Relaxed structures: HfNb3Mo2N6

In HfNb3Mo2N6, one Mo atom in 8 (site 2 of 2) was replaced by Cr, W or Bi. All runs used one cell of 48 atoms, in which the atoms and the lattice relaxed.

HfNb3Mo2N6 (P3m1), relaxed in PBEsol:
{"group": "P3m1", "cell": {"a": 2.958, "c": 16.435}, "sites": [["Hf", "1a", 0, 0, 0.4167], ["Mo", "1a", 0, 0, 0.7507], ["Mo", "1c", "2/3", "1/3", 0.2496], ["N", "1b", "1/3", "2/3", 0.1668], ["N", "1b", "1/3", "2/3", 0.3269], ["N", "1b", "1/3", "2/3", 0.5042], ["N", "1b", "1/3", "2/3", 0.6703], ["N", "1b", "1/3", "2/3", 0.8314], ["N", "1b", "1/3", "2/3", 0.9994], ["Nb", "1a", 0, 0, 0.0832], ["Nb", "1c", "2/3", "1/3", 0.5849], ["Nb", "1c", "2/3", "1/3", 0.916]]}

Cr substituting for Mo (site 2 of 2) in HfNb3Mo2N6 (P3m1), 1 in 8, spin-polarized, relaxed in PBEsol:
48
Lattice="5.9229 -0.0096 -0.0051 -2.9698 5.1246 0.0051 -0.0142 0.0082 16.3931" pbc="T T T"
Nb 1.468 0.857 1.364
Nb 4.429 0.852 1.357
Nb -0.017 3.42 1.362
Nb 2.944 3.415 1.357
N -0.012 1.712 2.755
N 2.951 1.707 2.752
N -1.496 4.273 2.757
N 1.465 4.269 2.754
Mo 2.953 0 4.075
Mo 5.914 -0.004 4.072
Mo 1.467 2.562 4.077
Mo 4.427 2.559 4.075
N -0.012 1.712 5.401
N 2.951 1.708 5.399
N -1.497 4.273 5.404
N 1.466 4.269 5.403
Nb 4.433 0.85 6.802
Nb 1.472 0.855 6.799
Nb -0.013 3.418 6.807
Nb 2.948 3.413 6.807
N -0.007 1.709 8.133
N 2.947 1.702 8.129
N -1.494 4.279 8.134
N 1.469 4.267 8.136
Hf 0.001 0.01 9.582
Hf 2.952 0.001 9.564
Hf -1.493 2.567 9.569
Hf 1.468 2.551 9.582
N -0.033 1.724 10.985
N 2.981 1.71 11.015
N -1.484 4.245 11.02
N 1.47 4.266 11.012
Cr 1.809 0.66 12.266
Mo 4.49 0.857 12.29
Mo 0.009 3.365 12.295
Mo 2.934 3.421 12.286
N 2.945 1.728 13.629
N -1.518 4.267 13.634
N 1.45 4.278 13.644
N -0.083 1.753 13.678
Nb 2.937 0.009 14.993
Nb 5.902 0.009 14.993
Nb 1.45 2.567 14.998
Nb 4.406 2.571 15.011
N -0.026 1.72 16.392
N 2.928 1.711 16.385
N -1.512 4.291 16.39
N 1.448 4.279 16.384

Cr substituting for Mo (site 2 of 2) in HfNb3Mo2N6 (P3m1), 1 in 8, spin-polarized, relaxed in r2SCAN:
48
Lattice="5.9459 -0.008 0.0002 -2.9798 5.1453 -0.0002 0.0005 -0.0003 16.619" pbc="T T T"
N -0.003 1.714 0
Nb 1.481 0.857 1.383
Nb 4.453 0.853 1.379
Nb -0.01 3.43 1.379
Nb 2.962 3.427 1.378
N -0.006 1.716 2.798
N 2.967 1.712 2.798
N -1.496 4.288 2.798
N 1.477 4.284 2.798
Mo 2.967 -0.001 4.137
Mo 5.939 -0.004 4.136
Mo 1.476 2.572 4.136
Mo 4.448 2.569 4.136
N -0.008 1.717 5.472
N 2.966 1.714 5.473
N -1.498 4.289 5.473
N 1.476 4.285 5.474
Nb 1.483 0.856 6.896
Nb 4.455 0.852 6.901
Nb -0.007 3.43 6.901
Nb 2.964 3.426 6.904
N -0.007 1.716 8.245
N 2.957 1.712 8.246
N -1.501 4.296 8.246
N 1.475 4.286 8.249
Hf -0.01 0.02 9.71
Hf 2.95 0.009 9.69
Hf 1.461 2.567 9.71
Hf 4.44 2.574 9.696
N -0.04 1.735 11.115
N 2.997 1.717 11.154
N -1.486 4.26 11.154
N 1.479 4.283 11.154
Mo 2.948 3.435 12.448
Cr 1.834 0.653 12.459
Mo 4.523 0.848 12.459
Mo 0.031 3.372 12.459
N 2.99 1.728 13.825
N -1.499 4.26 13.825
N 1.481 4.282 13.821
N -0.06 1.747 13.863
Nb 0.002 0.004 15.203
Nb 2.97 -0.003 15.209
Nb 1.48 2.565 15.203
Nb 4.452 2.567 15.222
N 2.961 1.708 16.617
N -1.496 4.295 16.616
N 1.477 4.284 16.611

W substituting for Mo (site 2 of 2) in HfNb3Mo2N6 (P3m1), 1 in 8, relaxed in PBEsol:
{"group": "P3m1", "cell": {"a": 5.913, "c": 16.457}, "sites": [["Hf", "1c", "2/3", "1/3", 0.5834], ["Hf", "3d", 0.1669, 0.3337, 0.5827], ["Mo", "1c", "2/3", "1/3", 0.2493], ["Mo", "3d", 0.0002, 0.5001, 0.7503], ["Mo", "3d", 0.1667, 0.3334, 0.2493], ["N", "1b", "1/3", "2/3", 0.0009], ["N", "1b", "1/3", "2/3", 0.1687], ["N", "1b", "1/3", "2/3", 0.3295], ["N", "1b", "1/3", "2/3", 0.4955], ["N", "1b", "1/3", "2/3", 0.6732], ["N", "1b", "1/3", "2/3", 0.834], ["N", "3d", 0.3289, 0.1645, 0.8329], ["N", "3d", 0.3292, 0.1646, 0.6736], ["N", "3d", 0.3332, 0.1666, 0.1687], ["N", "3d", 0.3333, 0.1667, 0.3295], ["N", "3d", 0.3337, 0.1669, 0.4956], ["N", "3d", 0.3342, 0.1671, 0.0007], ["Nb", "1a", 0, 0, 0.084], ["Nb", "1a", 0, 0, 0.4148], ["Nb", "1c", "2/3", "1/3", 0.9166], ["Nb", "3d", 0.1668, 0.3337, 0.9175], ["Nb", "3d", 0.5, 0.0001, 0.0842], ["Nb", "3d", 0.5, 0.0001, 0.4148], ["W", "1a", 0, 0, 0.7509]]}

W substituting for Mo (site 2 of 2) in HfNb3Mo2N6 (P3m1), 1 in 8, relaxed in r2SCAN:
{"group": "P3m1", "cell": {"a": 5.93, "c": 16.693}, "sites": [["Hf", "1c", "2/3", "1/3", 0.5832], ["Hf", "3d", 0.1669, 0.3338, 0.5824], ["Mo", "1c", "2/3", "1/3", 0.2495], ["Mo", "3d", 0.1667, 0.3334, 0.2495], ["Mo", "3d", 0.5002, 0.0004, 0.7501], ["N", "1b", "1/3", "2/3", 0.0009], ["N", "1b", "1/3", "2/3", 0.169], ["N", "1b", "1/3", "2/3", 0.3293], ["N", "1b", "1/3", "2/3", 0.4955], ["N", "1b", "1/3", "2/3", 0.6737], ["N", "1b", "1/3", "2/3", 0.8339], ["N", "3d", 0.3283, 0.1642, 0.6739], ["N", "3d", 0.3283, 0.1642, 0.8324], ["N", "3d", 0.3333, 0.1666, 0.169], ["N", "3d", 0.3333, 0.1667, 0.3293], ["N", "3d", 0.3337, 0.1668, 0.4956], ["N", "3d", 0.3341, 0.1671, 0.0007], ["Nb", "1a", 0, 0, 0.0841], ["Nb", "1a", 0, 0, 0.415], ["Nb", "1c", "2/3", "1/3", 0.9166], ["Nb", "3d", 0.1668, 0.3337, 0.9175], ["Nb", "3d", 0.5, 0.0001, 0.415], ["Nb", "3d", 0.5001, 0.0001, 0.0842], ["W", "1a", 0, 0, 0.7506]]}

Bi substituting for Mo (site 2 of 2) in HfNb3Mo2N6 (P3m1), 1 in 8, relaxed in PBEsol:
{"group": "P3m1", "cell": {"a": 5.962, "c": 16.535}, "sites": [["Bi", "1a", 0, 0, 0.7521], ["Hf", "1c", "2/3", "1/3", 0.5767], ["Hf", "3d", 0.1663, 0.3326, 0.5816], ["Mo", "1c", "2/3", "1/3", 0.2493], ["Mo", "3d", 0.0019, 0.5009, 0.7499], ["Mo", "3d", 0.1665, 0.3331, 0.2494], ["N", "1b", "1/3", "2/3", 0.0023], ["N", "1b", "1/3", "2/3", 0.1695], ["N", "1b", "1/3", "2/3", 0.3295], ["N", "1b", "1/3", "2/3", 0.4944], ["N", "1b", "1/3", "2/3", 0.6714], ["N", "1b", "1/3", "2/3", 0.8322], ["N", "3d", 0.3285, 0.1642, 0.0041], ["N", "3d", 0.3294, 0.1647, 0.4933], ["N", "3d", 0.3338, 0.1669, 0.1697], ["N", "3d", 0.3339, 0.167, 0.3292], ["N", "3d", 0.3579, 0.1789, 0.6641], ["N", "3d", 0.3651, 0.1825, 0.8403], ["Nb", "1a", 0, 0, 0.0863], ["Nb", "1a", 0, 0, 0.413], ["Nb", "1c", "2/3", "1/3", 0.9245], ["Nb", "3d", 0.0003, 0.5002, 0.0857], ["Nb", "3d", 0.0007, 0.5003, 0.4139], ["Nb", "3d", 0.1674, 0.3348, 0.9185]]}

Bi substituting for Mo (site 2 of 2) in HfNb3Mo2N6 (P3m1), 1 in 8, relaxed in r2SCAN:
{"group": "P3m1", "cell": {"a": 5.984, "c": 16.74}, "sites": [["Bi", "1a", 0, 0, 0.7516], ["Hf", "1c", "2/3", "1/3", 0.5774], ["Hf", "3d", 0.1661, 0.3322, 0.5816], ["Mo", "1c", "2/3", "1/3", 0.2495], ["Mo", "3d", 0.0023, 0.5011, 0.7497], ["Mo", "3d", 0.1665, 0.333, 0.2497], ["N", "1b", "1/3", "2/3", 0.0023], ["N", "1b", "1/3", "2/3", 0.17], ["N", "1b", "1/3", "2/3", 0.3297], ["N", "1b", "1/3", "2/3", 0.4948], ["N", "1b", "1/3", "2/3", 0.671], ["N", "1b", "1/3", "2/3", 0.8316], ["N", "3d", 0.3298, 0.1649, 0.004], ["N", "3d", 0.3301, 0.1651, 0.4938], ["N", "3d", 0.3335, 0.1667, 0.17], ["N", "3d", 0.3338, 0.1669, 0.3293], ["N", "3d", 0.3564, 0.1782, 0.6636], ["N", "3d", 0.3628, 0.1814, 0.8399], ["Nb", "1a", 0, 0, 0.0858], ["Nb", "1a", 0, 0, 0.4136], ["Nb", "1c", "2/3", "1/3", 0.9233], ["Nb", "3d", 0.0002, 0.5001, 0.0856], ["Nb", "3d", 0.0007, 0.5004, 0.4143], ["Nb", "3d", 0.1674, 0.3348, 0.9184]]}
